Relaxed structures: BaAuGe

The amount of Pt in BaAuGe was varied, by putting it in place of one Au atom in cells of 24 and 12 atoms. In each cell the atoms and the lattice relaxed.

BaAuGe (P213), relaxed in r2SCAN:
{"group": "P2_13", "cell": {"a": 6.939}, "sites": [["Au", "4a", 0.0974, 0.5974, 0.9026], ["Ba", "4a", 0.1094, 0.1094, 0.1094], ["Ge", "4a", 0.1767, 0.3233, 0.6767]]}

BaAuGe (P213), relaxed in PBEsol:
{"group": "P2_13", "cell": {"a": 6.868}, "sites": [["Au", "4a", 0.096, 0.596, 0.904], ["Ba", "4a", 0.1088, 0.1088, 0.1088], ["Ge", "4a", 0.1776, 0.3224, 0.6776]]}

BaAuGe (P213), relaxed in r2SCAN+SOC:
{"group": "P2_13", "cell": {"a": 6.924}, "sites": [["Au", "4a", 0.0973, 0.5973, 0.9027], ["Ba", "4a", 0.1102, 0.1102, 0.1102], ["Ge", "4a", 0.1759, 0.3241, 0.6759]]}

BaAuGe (P213), relaxed in HISS:
{"group": "P2_13", "cell": {"a": 6.938}, "sites": [["Au", "4a", 0.098, 0.598, 0.902], ["Ba", "4a", 0.1083, 0.1083, 0.1083], ["Ge", "4a", 0.1761, 0.3239, 0.6761]]}

BaAuGe (P213), relaxed in HSE06:
{"group": "P2_13", "cell": {"a": 6.954}, "sites": [["Au", "4a", 0.0975, 0.5975, 0.9025], ["Ba", "4a", 0.1078, 0.1078, 0.1078], ["Ge", "4a", 0.1768, 0.3232, 0.6768]]}

Pt substituting for Au in BaAuGe (P213), 12.5% Pt, relaxed in r2SCAN:
{"group": "R3", "cell": {"a": 9.792, "c": 23.958}, "sites": [["Au", "3a", 0, 0, 0.7016], ["Au", "9b", 0.1005, 0.7028, 0.5991], ["Au", "9b", 0.1029, 0.7067, 0.0999], ["Ba", "3a", 0, 0, 0.0583], ["Ba", "3a", 0, 0, 0.5558], ["Ba", "9b", 0.0144, 0.2572, 0.8137], ["Ba", "9b", 0.0178, 0.256, 0.3149], ["Ge", "3a", 0, 0, 0.4133], ["Ge", "3a", 0, 0, 0.9115], ["Ge", "9b", 0.0488, 0.5979, 0.3627], ["Ge", "9b", 0.0604, 0.7895, 0.1954], ["Pt", "3a", 0, 0, 0.2024]]}

Pt substituting for Au in BaAuGe (P213), 12.5% Pt, relaxed in PBEsol:
{"group": "R3", "cell": {"a": 9.692, "c": 23.717}, "sites": [["Au", "3a", 0, 0, 0.7022], ["Au", "9b", 0.1016, 0.7051, 0.5989], ["Au", "9b", 0.1037, 0.7079, 0.0997], ["Ba", "3a", 0, 0, 0.0586], ["Ba", "3a", 0, 0, 0.5553], ["Ba", "9b", 0.015, 0.2576, 0.814], ["Ba", "9b", 0.0186, 0.2565, 0.3148], ["Ge", "3a", 0, 0, 0.4125], ["Ge", "3a", 0, 0, 0.9115], ["Ge", "9b", 0.0483, 0.5969, 0.3629], ["Ge", "9b", 0.0608, 0.6052, 0.8622], ["Pt", "3a", 0, 0, 0.2032]]}

Pt substituting for Au in BaAuGe (P213), 12.5% Pt, relaxed in r2SCAN+SOC:
{"group": "R3", "cell": {"a": 9.772, "c": 23.902}, "sites": [["Au", "3a", 0, 0, 0.7017], ["Au", "9b", 0.1007, 0.7032, 0.5991], ["Au", "9b", 0.103, 0.7067, 0.0999], ["Ba", "3a", 0, 0, 0.0586], ["Ba", "3a", 0, 0, 0.5562], ["Ba", "9b", 0.0133, 0.2567, 0.8136], ["Ba", "9b", 0.0168, 0.2556, 0.3147], ["Ge", "3a", 0, 0, 0.4137], ["Ge", "3a", 0, 0, 0.912], ["Ge", "9b", 0.0494, 0.5989, 0.3626], ["Ge", "9b", 0.0592, 0.7883, 0.1953], ["Pt", "3a", 0, 0, 0.2024]]}

Pt substituting for Au in BaAuGe (P213), 12.5% Pt, relaxed in HSE06:
{"group": "R3", "cell": {"a": 9.813, "c": 23.977}, "sites": [["Au", "3a", 0, 0, 0.7015], ["Au", "9b", 0.0999, 0.7016, 0.5991], ["Au", "9b", 0.1029, 0.7067, 0.1], ["Ba", "3a", 0, 0, 0.0576], ["Ba", "3a", 0, 0, 0.5551], ["Ba", "9b", 0.0155, 0.258, 0.8137], ["Ba", "9b", 0.0203, 0.2568, 0.3154], ["Ge", "3a", 0, 0, 0.4134], ["Ge", "3a", 0, 0, 0.9113], ["Ge", "9b", 0.0485, 0.5972, 0.3628], ["Ge", "9b", 0.0592, 0.7899, 0.1953], ["Pt", "3a", 0, 0, 0.2024]]}

Pt substituting for Au in BaAuGe (P213), 25% Pt, relaxed in r2SCAN:
{"group": "R3", "cell": {"a": 9.769, "c": 11.936}, "sites": [["Au", "9b", 0.0402, 0.2714, 0.8655], ["Ba", "3a", 0, 0, 0.1189], ["Ba", "9b", 0.0916, 0.6775, 0.2937], ["Ge", "3a", 0, 0, 0.8259], ["Ge", "9b", 0.1222, 0.3957, 0.0574], ["Pt", "3a", 0, 0, 0.4055]]}

Pt substituting for Au in BaAuGe (P213), 25% Pt, relaxed in PBEsol:
{"group": "R3", "cell": {"a": 9.676, "c": 11.803}, "sites": [["Au", "9b", 0.042, 0.272, 0.8648], ["Ba", "3a", 0, 0, 0.1193], ["Ba", "9b", 0.0918, 0.6781, 0.2937], ["Ge", "3a", 0, 0, 0.8253], ["Ge", "9b", 0.1216, 0.3941, 0.0575], ["Pt", "3a", 0, 0, 0.4073]]}

Pt substituting for Au in BaAuGe (P213), 25% Pt, relaxed in r2SCAN+SOC:
{"group": "R3", "cell": {"a": 9.75, "c": 11.912}, "sites": [["Au", "9b", 0.0403, 0.2713, 0.8655], ["Ba", "3a", 0, 0, 0.1192], ["Ba", "9b", 0.091, 0.6765, 0.2935], ["Ge", "3a", 0, 0, 0.8266], ["Ge", "9b", 0.1211, 0.3957, 0.0571], ["Pt", "3a", 0, 0, 0.4056]]}

Pt substituting for Au in BaAuGe (P213), 25% Pt, relaxed in HISS:
{"group": "R3", "cell": {"a": 9.764, "c": 11.922}, "sites": [["Au", "9b", 0.0386, 0.2707, 0.8664], ["Ba", "3a", 0, 0, 0.1167], ["Ba", "9b", 0.0923, 0.6783, 0.2941], ["Ge", "3a", 0, 0, 0.8254], ["Ge", "9b", 0.1222, 0.398, 0.0571], ["Pt", "3a", 0, 0, 0.4048]]}

Pt substituting for Au in BaAuGe (P213), 25% Pt, relaxed in HSE06:
{"group": "R3", "cell": {"a": 9.788, "c": 11.945}, "sites": [["Au", "9b", 0.0392, 0.2709, 0.866], ["Ba", "3a", 0, 0, 0.1171], ["Ba", "9b", 0.0926, 0.679, 0.2941], ["Ge", "3a", 0, 0, 0.8253], ["Ge", "9b", 0.1226, 0.397, 0.0573], ["Pt", "3a", 0, 0, 0.4054]]}
